Crystal record: V12As3P (Fm-3)

This crystal was built from V3P (Pm-3n) by replacing 75% of the P by As in an ordered pattern.

Method
r2SCAN: meta-GGA DFT (VASP), gave the structure
PBEsol: plane-wave DFT (Quantum ESPRESSO), relaxed for itself
SevenNet-0: machine-learned potential, relaxed for itself

Computing times, on virtual CPUs of a shared Intel Xeon server
Method | k-points | One run
r2SCAN (VASP) | 7×7×7 | not given
r2SCAN (GPAW) | 7×7×7 | 9 min on 8 CPUs
PBEsol (Quantum ESPRESSO) | 7×7×7 | not given
mBEEF (VASP) | 7×7×7 | not given
SevenNet-0 | n/a | under 1 s on 1 CPU
PBEsol+DMFT (w2dynamics) | 6×6×6 | not given
One run is the wall time to compute the 16-atom cell from scratch, at fixed geometry with those k-points, plus any analysis of its bands, orbitals and charges, which differs between methods. DMFT's k-points and times are for primitive cells, which can have fewer atoms, and one run covers its bands and all the iterations of its loop.

The formation energy's elemental references include orthorhombic P. The density of states is a broadened average over interpolated bands, and can be 20% or more from the value at the Fermi level itself.

Properties
Property | Method and value
Formation energy (eV/atom) | r2SCAN gives −0.568, PBEsol gives −0.564, SevenNet-0 gives −0.439
Volume per atom (Å³) | r2SCAN gives 12.85, PBEsol gives 12.56, SevenNet-0 gives 13.30
Bulk modulus (GPa) | SevenNet-0 gives 172
Density of states within 0.4 eV of E_F (states/eV per atom) | r2SCAN gives 0.68, PBEsol gives 0.79

It has no band gap in r2SCAN, and the states at the Fermi level are mainly V d. Dynamical mean-field theory (PBEsol+DMFT in w2dynamics; U = 4.9 eV and J = 0.64 eV on V d; a static U of 2 eV on As p and 2 eV on P p) describes the paramagnet at 600 K. Such results depend on U and J, and some true Mott insulators stay metals. The paramagnet is a Fermi liquid. It has a mass enhancement of 1.3 and no large unscreened d moment.

Stability
At 0 K, SevenNet-0 finds no imaginary vibration at the zone centre.

Structure
The crystal is cubic (Fm-3). Its primitive cell in POSCAR format:
V12As3P
1.0
4.6844 0 4.6844
0 4.6844 4.6844
-4.6844 0 4.6844
As P V
3 1 12
Direct
0 0 0
0.5 0 0.5
0.25 0.5 0.75
0.75 0.5 0.25
0.3798 0.9936 0.1267
0.8733 0.0064 0.6202
0.6267 0.9936 0.8798
0.1202 0.0064 0.3733
0.8733 0.7469 0.3733
0.3798 0.7469 0.8798
0.1202 0.2531 0.6202
0.6267 0.2531 0.1267
0.1202 0.5 0.1267
0.6267 0.5 0.6202
0.8733 0.5 0.8798
0.3798 0.5 0.3733